Magnetic moments of Gd2V2MoCr4 (P21/c)

The starting structure is that of Er2Mo3Si4 (P21/c), with Er replaced by Gd, Si replaced by Cr, and the Mo on one of its sites replaced by V.

VASP relaxed the atoms and the lattice in PBE+U, with PBE PAW potentials (V_pv, Cr_pv, Mo_pv, Gd), a 520 eV cutoff, Gaussian smearing of 0.1 eV, U = 6 eV on Gd f and 5×4×4 k-points along the computed cell's own vectors. The spins are collinear and spin–orbit coupling is left out, so no moment has an orbital part. An atom's moment is the part within a sphere round it, so the atoms' moments needn't add up to the cell's. In a test, such moments on V to Ni lay typically 0.2 to 0.4 μB from measured ordered moments. In a test, a search of spin orders like the one below ended with antiparallel spins for three in four known antiferromagnets, and with parallel ones for seven in eight ferromagnets.

Computing times, on virtual CPUs of a shared Intel Xeon server
Method | k-points | Work | Runs | Total CPU time
PBE+U (VASP) | 5×4×4 | 1 cell of 18 atoms, relaxed | 8 | 37 h
A total includes any relaxation, mostly from another method's geometry, and further runs for band edges, spin states, other properties or references, whose cells and meshes can differ.

The PBE+U formation energy is against the pure elements, each relaxed by the same method, and has no fitted corrections. In a test on known compounds, such values lay typically 0.05 eV per atom from measured enthalpies, and over 0.18 in one case of ten.

Net spin moment of the 18-atom cell: PBE+U gives 20.14 μB
Formation energy: PBE+U gives 0.422 eV/atom
Volume: PBE+U gives 17.52 Å³ per atom

In PBE+U the state given has antiparallel spins that don't cancel, and no gap or one of under 0.1 eV. Its spins started with sizes of 2.5 μB on V, 3 μB on Cr and 7 μB on Gd. The crystal was first relaxed from a start with the spin of Gd opposed to those of the 3d metals, and one other pattern of signs was then tried at that geometry. The first state is the one given. The other had antiparallel spins that don't cancel, with a net moment of 37.04 μB for this cell, and lay 20 meV per atom of Cr, Gd or V above it. An order that wasn't tried may lie lower. The relaxation kept the symmetry of the atoms and their starting spins. Any distortions of under 0.02 Å were then averaged out.

As the formation energy is positive, the crystal is unstable against its elements in this method.

The crystal is monoclinic (P21/c). Its 18-atom cell in JSON:
{"lattice_angstrom": [[6.7949, 0.0, -0.0752], [0.0, 7.1156, 0.0], [-2.2233, 0.0, 6.5473]], "species": ["V", "V", "V", "V", "Cr", "Cr", "Cr", "Cr", "Cr", "Cr", "Cr", "Cr", "Mo", "Mo", "Gd", "Gd", "Gd", "Gd"], "fractional": [[0.7435, 0.8771, 0.2366], [0.2565, 0.3771, 0.2634], [0.2565, 0.1229, 0.7634], [0.7435, 0.6229, 0.7366], [0.8658, 0.5738, 0.1043], [0.1342, 0.0738, 0.3957], [0.1342, 0.4262, 0.8957], [0.8658, 0.9262, 0.6043], [0.4506, 0.1484, 0.134], [0.5494, 0.6484, 0.366], [0.5494, 0.8516, 0.866], [0.4506, 0.3516, 0.634], [0.5, 0.5, 0.0], [0.5, 0.0, 0.5], [0.8227, 0.3218, 0.4515], [0.1773, 0.8218, 0.0485], [0.1773, 0.6782, 0.5485], [0.8227, 0.1782, 0.9515]]}

Spin moments in μB, in the same order of atoms:
PBE+U: 1.29 1.29 1.29 1.29 −1.95 −1.95 −1.95 −1.95 −2.09 −2.09 −2.09 −2.09 0.75 0.75 6.96 6.96 6.96 6.96